Relaxed structures: Sr2SnPbO6

In Sr2SnPbO6, every Sr atom was replaced by Ca or Ba. Each began in the structure of Sr2SnPbO6, and the atoms and the lattice relaxed within its symmetry.

Ca2SnPbO6 (Fm-3m), unstable to distortion according to a learned potential, relaxed in PBE (Quantum ESPRESSO):
{"group": "Fm-3m", "cell": {"a": 8.304}, "sites": [["Ca", "8c", 0.25, 0.25, 0.25], ["O", "24e", 0, 0, 0.255], ["Pb", "4a", 0, 0, 0], ["Sn", "4b", 0, 0, 0.5]]}

Ba2SnPbO6 (Fm-3m), unstable to distortion according to a learned potential, relaxed in r2SCAN (VASP):
{"group": "Fm-3m", "cell": {"a": 8.432}, "sites": [["Ba", "8c", 0.25, 0.25, 0.25], ["O", "24e", 0, 0, 0.2558], ["Pb", "4a", 0, 0, 0], ["Sn", "4b", 0, 0, 0.5]]}

Ca2SnPbO6 (Fm-3m), held on the lattice of Sr2SnPbO6, relaxed in r2SCAN (VASP):
{"group": "Fm-3m", "cell": {"a": 8.3}, "sites": [["Ca", "8c", 0.25, 0.25, 0.25], ["O", "24e", 0, 0, 0.2552], ["Pb", "4a", 0, 0, 0], ["Sn", "4b", 0, 0, 0.5]]}

Ca2SnPbO6 (Fm-3m), held on the lattice of Sr2SnPbO6, relaxed in PBE (Quantum ESPRESSO):
{"group": "Fm-3m", "cell": {"a": 8.389}, "sites": [["Ca", "8c", 0.25, 0.25, 0.25], ["O", "24e", 0, 0, 0.2551], ["Pb", "4a", 0, 0, 0], ["Sn", "4b", 0, 0, 0.5]]}
